Relaxed structures: LaSi2NbO8

In LaSi2NbO8, one Si atom in 8 (site 1 of 2) was replaced by Fe, Ga or Ge. All runs used one cell of 48 atoms, in which the atoms and the lattice relaxed.

Fe substituting for Si (site 1 of 2) in LaSi2NbO8 (I-4m2), 1 in 8, spin-polarized, relaxed in PBEsol (Quantum ESPRESSO):
{"group": "I-42m", "cell": {"a": 9.722, "c": 12.058}, "sites": [["Fe", "2a", 0, 0, 0], ["La", "8i", 0.2488, 0.2488, 0.874], ["Nb", "4c", 0, 0.5, 0], ["Nb", "4e", 0, 0, 0.256], ["O", "8i", 0.0803, 0.0803, 0.8898], ["O", "8i", 0.0842, 0.0842, 0.4049], ["O", "8i", 0.1521, 0.1521, 0.7007], ["O", "8i", 0.1526, 0.1526, 0.2072], ["O", "16j", 0.0794, 0.4132, 0.347], ["O", "16j", 0.1478, 0.3452, 0.0442], ["Si", "2b", 0, 0, 0.5], ["Si", "4d", 0, 0.5, 0.25], ["Si", "8i", 0.2482, 0.2482, 0.1242]]}

Ga substituting for Si (site 1 of 2) in LaSi2NbO8 (I-4m2), 1 in 8, relaxed in PBEsol (Quantum ESPRESSO):
{"group": "I-42m", "cell": {"a": 9.713, "c": 12.121}, "sites": [["Ga", "2a", 0, 0, 0], ["La", "8i", 0.2481, 0.2481, 0.8713], ["Nb", "4c", 0, 0.5, 0], ["Nb", "4e", 0, 0, 0.2549], ["O", "8i", 0.0834, 0.0834, 0.8834], ["O", "8i", 0.0841, 0.0841, 0.4049], ["O", "8i", 0.153, 0.153, 0.6974], ["O", "8i", 0.1531, 0.1531, 0.207], ["O", "16j", 0.0755, 0.4101, 0.3469], ["O", "16j", 0.1455, 0.343, 0.0424], ["Si", "2b", 0, 0, 0.5], ["Si", "4d", 0, 0.5, 0.25], ["Si", "8i", 0.2475, 0.2475, 0.1222]]}

Ge substituting for Si (site 1 of 2) in LaSi2NbO8 (I-4m2), 1 in 8, relaxed in PBEsol (Quantum ESPRESSO) (doubtful):
{"group": "I-42m", "cell": {"a": 9.755, "c": 12.021}, "sites": [["Ge", "2a", 0, 0, 0], ["La", "8i", 0.2492, 0.2492, 0.3732], ["Nb", "4c", 0, 0.5, 0], ["Nb", "4e", 0, 0, 0.254], ["O", "8i", 0.0832, 0.0832, 0.4037], ["O", "8i", 0.0848, 0.0848, 0.8919], ["O", "8i", 0.1518, 0.1518, 0.2051], ["O", "8i", 0.1519, 0.1519, 0.701], ["O", "16j", 0.0803, 0.4146, 0.3473], ["O", "16j", 0.1489, 0.346, 0.0442], ["Si", "2b", 0, 0, 0.5], ["Si", "4d", 0, 0.5, 0.25], ["Si", "8i", 0.2489, 0.2489, 0.1238]]}
